Relaxed structures: NbWGeSi3

Films of NbWGeSi3 with (010) faces were cut to different thicknesses. Each has the bulk's composition, and bare surfaces. Indices refer to the conventional cell of the ordered crystal (Amm2). The in-plane lattice was held at the bulk's, and all atoms relaxed.

The (010) surface of NbWGeSi3 (Amm2), 4.6 Å film, relaxed in PBEsol (GPAW):
12
Lattice="8.0733 0 0 0 4.6095 0 0 0 15.302" pbc="T T F"
Ge 2.802 2.305 6.343
Si 1.407 0 6.382
Nb 8.028 2.305 6.398
Si 6.607 0 6.464
Si 5.346 2.305 6.708
W 4.067 0 6.847
W 0.03 0 8.455
Si 1.309 2.305 8.594
Si 2.571 0 8.838
Si 5.444 0 8.92
Nb 3.991 2.305 8.904
Ge 6.839 2.305 8.958

The (010) surface of NbWGeSi3 (Amm2), 6.9 Å film, relaxed in PBEsol (GPAW):
18
Lattice="8.0733 0 0 0 4.6095 0 0 0 17.6039" pbc="T T F"
Ge 2.787 2.305 6.229
Si 5.346 2.305 6.464
Nb 8.067 2.305 6.512
Si 1.34 0 6.599
Si 6.711 0 6.58
W 4.062 0 6.698
Si 2.693 0 8.802
Si 5.349 0 8.802
W 8.07 0 8.802
Si 1.31 2.305 8.802
Nb 3.992 2.305 8.802
Ge 6.729 2.305 8.802
W 4.062 0 10.906
Si 1.34 0 11.005
Si 6.711 0 11.024
Si 5.346 2.305 11.14
Nb 8.067 2.305 11.092
Ge 2.787 2.305 11.375

The (010) surface of NbWGeSi3 (Amm2), 9.2 Å film, relaxed in PBEsol (GPAW):
24
Lattice="8.0733 0 0 0 4.6095 0 0 0 19.9059" pbc="T T F"
Ge 2.795 2.305 6.266
Si 5.358 2.305 6.457
Nb 8.052 2.305 6.457
Si 1.3 0 6.562
Si 6.715 0 6.61
W 4.086 0 6.69
Si 1.324 2.305 8.719
W 0.014 0 8.845
Si 2.688 0 8.789
Si 5.361 0 8.834
Nb 4.02 2.305 8.776
Ge 6.726 2.305 8.775
Si 1.325 0 11.072
W 4.05 0 11.061
Si 6.724 0 11.117
Ge 2.689 2.305 11.131
Nb 8.057 2.305 11.13
Si 5.361 2.305 11.187
W 0.05 0 13.216
Si 2.679 0 13.296
Si 5.337 0 13.344
Si 1.321 2.305 13.449
Nb 4.016 2.305 13.449
Ge 6.832 2.305 13.64
